Relaxed structures: Hf4Zr2CoBi2

In Hf4Zr2CoBi2, a fraction x of the Hf atoms was replaced by Sc. Every composition used one cell of 18 atoms with 8 of these sites, and the atoms and the lattice relaxed.

Hf4Zr2CoBi2 (Amm2), relaxed in r2SCAN+rVV10:
{"group": "Amm2", "cell": {"a": 3.623, "b": 13.535, "c": 7.808}, "sites": [["Bi", "4e", 0.5, 0.1657, 0.5], ["Co", "2a", 0, 0, 0.9974], ["Hf", "2a", 0, 0, 0.6121], ["Hf", "2b", 0.5, 0, 0.2322], ["Hf", "4e", 0.5, 0.1165, 0.8827], ["Zr", "4d", 0, 0.1969, 0.1964]]}

Hf3Zr2ScCoBi2 (Ama2), relaxed in PBEsol:
{"group": "Ama2", "cell": {"a": 7.239, "b": 13.525, "c": 7.738}, "sites": [["Bi", "4b", 0.25, 0.1664, 0.5003], ["Bi", "4b", 0.25, 0.3335, 0.002], ["Co", "4a", 0, 0, 0.9935], ["Hf", "4a", 0, 0, 0.6136], ["Hf", "4b", 0.25, 0.1166, 0.884], ["Hf", "4b", 0.25, 0.4997, 0.7326], ["Sc", "4b", 0.25, 0.3814, 0.3824], ["Zr", "8c", 0.002, 0.3054, 0.6958]]}

Hf3Zr2ScCoBi2 (Ama2), relaxed in r2SCAN+rVV10:
{"group": "Ama2", "cell": {"a": 7.31, "b": 13.569, "c": 7.758}, "sites": [["Bi", "4b", 0.25, 0.1661, 0.5004], ["Bi", "4b", 0.25, 0.3337, 0.0026], ["Co", "4a", 0, 0, 0.9926], ["Hf", "4a", 0, 0, 0.612], ["Hf", "4b", 0.25, 0.1161, 0.8844], ["Hf", "4b", 0.25, 0.4997, 0.732], ["Sc", "4b", 0.25, 0.3819, 0.383], ["Zr", "8c", 0.0023, 0.305, 0.6965]]}

Hf3Zr2ScCoBi2 (Ama2), relaxed in HSE06:
{"group": "Ama2", "cell": {"a": 7.289, "b": 13.63, "c": 7.792}, "sites": [["Bi", "4b", 0.25, 0.1667, 0.5], ["Bi", "4b", 0.25, 0.3329, 0.0025], ["Co", "4a", 0, 0, 0.9944], ["Hf", "4a", 0, 0, 0.6091], ["Hf", "4b", 0.25, 0.1156, 0.8845], ["Hf", "4b", 0.25, 0.4999, 0.7317], ["Sc", "4b", 0.25, 0.3828, 0.3833], ["Zr", "8c", 0.0031, 0.3041, 0.6973]]}

Hf3Zr4Sc5Co2Bi4 (Amm2), relaxed in PBEsol:
{"group": "Amm2", "cell": {"a": 7.358, "b": 13.578, "c": 7.652}, "sites": [["Bi", "4d", 0, 0.1644, 0.5024], ["Bi", "4e", 0.5, 0.1651, 0.5027], ["Co", "4c", 0.2445, 0, 0.9679], ["Hf", "2a", 0, 0, 0.2267], ["Hf", "4c", 0.2497, 0, 0.6262], ["Sc", "2b", 0.5, 0, 0.232], ["Sc", "4d", 0, 0.122, 0.8877], ["Sc", "4e", 0.5, 0.1195, 0.89], ["Zr", "8f", 0.2491, 0.1948, 0.1969]]}

Hf3Zr4Sc5Co2Bi4 (Amm2), relaxed in r2SCAN+rVV10:
{"group": "Amm2", "cell": {"a": 7.438, "b": 13.651, "c": 7.667}, "sites": [["Bi", "4d", 0, 0.1648, 0.5033], ["Bi", "4e", 0.5, 0.1654, 0.5039], ["Co", "4c", 0.2438, 0, 0.9633], ["Hf", "2a", 0, 0, 0.2275], ["Hf", "4c", 0.2493, 0, 0.6236], ["Sc", "2b", 0.5, 0, 0.2328], ["Sc", "4d", 0, 0.1215, 0.8889], ["Sc", "4e", 0.5, 0.1187, 0.8908], ["Zr", "8f", 0.2496, 0.1947, 0.198]]}

Hf3Zr4Sc5Co2Bi4 (Amm2), relaxed in HSE06:
{"group": "Amm2", "cell": {"a": 7.415, "b": 13.77, "c": 7.674}, "sites": [["Bi", "4d", 0, 0.1661, 0.5036], ["Bi", "4e", 0.5, 0.1664, 0.505], ["Co", "4c", 0.2429, 0, 0.9565], ["Hf", "2a", 0, 0, 0.2286], ["Hf", "4c", 0.2488, 0, 0.6223], ["Sc", "2b", 0.5, 0, 0.2336], ["Sc", "4d", 0, 0.1211, 0.8905], ["Sc", "4e", 0.5, 0.1178, 0.8918], ["Zr", "8f", 0.2505, 0.1948, 0.1996]]}

HfZr2Sc3CoBi2 (Amm2), relaxed in r2SCAN:
{"group": "Amm2", "cell": {"a": 3.752, "b": 13.678, "c": 7.714}, "sites": [["Bi", "4e", 0.5, 0.1642, 0.5028], ["Co", "2a", 0, 0, 0.9602], ["Hf", "2a", 0, 0, 0.6288], ["Sc", "2b", 0.5, 0, 0.2294], ["Sc", "4e", 0.5, 0.1204, 0.8904], ["Zr", "4d", 0, 0.1965, 0.1975]]}

HfZr2Sc3CoBi2 (Amm2), relaxed in PBEsol:
{"group": "Amm2", "cell": {"a": 3.696, "b": 13.546, "c": 7.668}, "sites": [["Bi", "4e", 0.5, 0.1635, 0.5014], ["Co", "2a", 0, 0, 0.9659], ["Hf", "2a", 0, 0, 0.631], ["Sc", "2b", 0.5, 0, 0.2288], ["Sc", "4e", 0.5, 0.1215, 0.8893], ["Zr", "4d", 0, 0.1969, 0.1964]]}

HfZr2Sc3CoBi2 (Amm2), relaxed in r2SCAN+rVV10:
{"group": "Amm2", "cell": {"a": 3.737, "b": 13.622, "c": 7.688}, "sites": [["Bi", "4e", 0.5, 0.1641, 0.5028], ["Co", "2a", 0, 0, 0.961], ["Hf", "2a", 0, 0, 0.628], ["Sc", "2b", 0.5, 0, 0.2299], ["Sc", "4e", 0.5, 0.1207, 0.8902], ["Zr", "4d", 0, 0.1966, 0.1976]]}

HfZr2Sc3CoBi2 (Amm2), relaxed in HSE06:
{"group": "Amm2", "cell": {"a": 3.723, "b": 13.753, "c": 7.694}, "sites": [["Bi", "4e", 0.5, 0.1654, 0.5037], ["Co", "2a", 0, 0, 0.9546], ["Hf", "2a", 0, 0, 0.6256], ["Sc", "2b", 0.5, 0, 0.2307], ["Sc", "4e", 0.5, 0.1197, 0.8916], ["Zr", "4d", 0, 0.1965, 0.1992]]}

Zr2Sc4CoBi2 (Amm2), relaxed in r2SCAN:
{"group": "Amm2", "cell": {"a": 3.797, "b": 13.689, "c": 7.692}, "sites": [["Bi", "4e", 0.5, 0.1653, 0.5026], ["Co", "2a", 0, 0, 0.974], ["Sc", "2a", 0, 0, 0.6211], ["Sc", "2b", 0.5, 0, 0.2281], ["Sc", "4e", 0.5, 0.1194, 0.8911], ["Zr", "4d", 0, 0.1943, 0.1946]]}

Zr2Sc4CoBi2 (Amm2), relaxed in PBEsol:
{"group": "Amm2", "cell": {"a": 3.735, "b": 13.56, "c": 7.642}, "sites": [["Bi", "4e", 0.5, 0.1648, 0.5015], ["Co", "2a", 0, 0, 0.9787], ["Sc", "2a", 0, 0, 0.6226], ["Sc", "2b", 0.5, 0, 0.2285], ["Sc", "4e", 0.5, 0.1202, 0.89], ["Zr", "4d", 0, 0.1949, 0.1936]]}

Zr2Sc4CoBi2 (Amm2), relaxed in r2SCAN+rVV10:
{"group": "Amm2", "cell": {"a": 3.781, "b": 13.635, "c": 7.668}, "sites": [["Bi", "4e", 0.5, 0.1651, 0.5026], ["Co", "2a", 0, 0, 0.9745], ["Sc", "2a", 0, 0, 0.6206], ["Sc", "2b", 0.5, 0, 0.2286], ["Sc", "4e", 0.5, 0.1197, 0.8907], ["Zr", "4d", 0, 0.1946, 0.1948]]}

Zr2Sc4CoBi2 (Amm2), relaxed in HSE06:
{"group": "Amm2", "cell": {"a": 3.775, "b": 13.721, "c": 7.678}, "sites": [["Bi", "4e", 0.5, 0.1664, 0.5039], ["Co", "2a", 0, 0, 0.9629], ["Sc", "2a", 0, 0, 0.6198], ["Sc", "2b", 0.5, 0, 0.23], ["Sc", "4e", 0.5, 0.1183, 0.8928], ["Zr", "4d", 0, 0.1943, 0.1969]]}
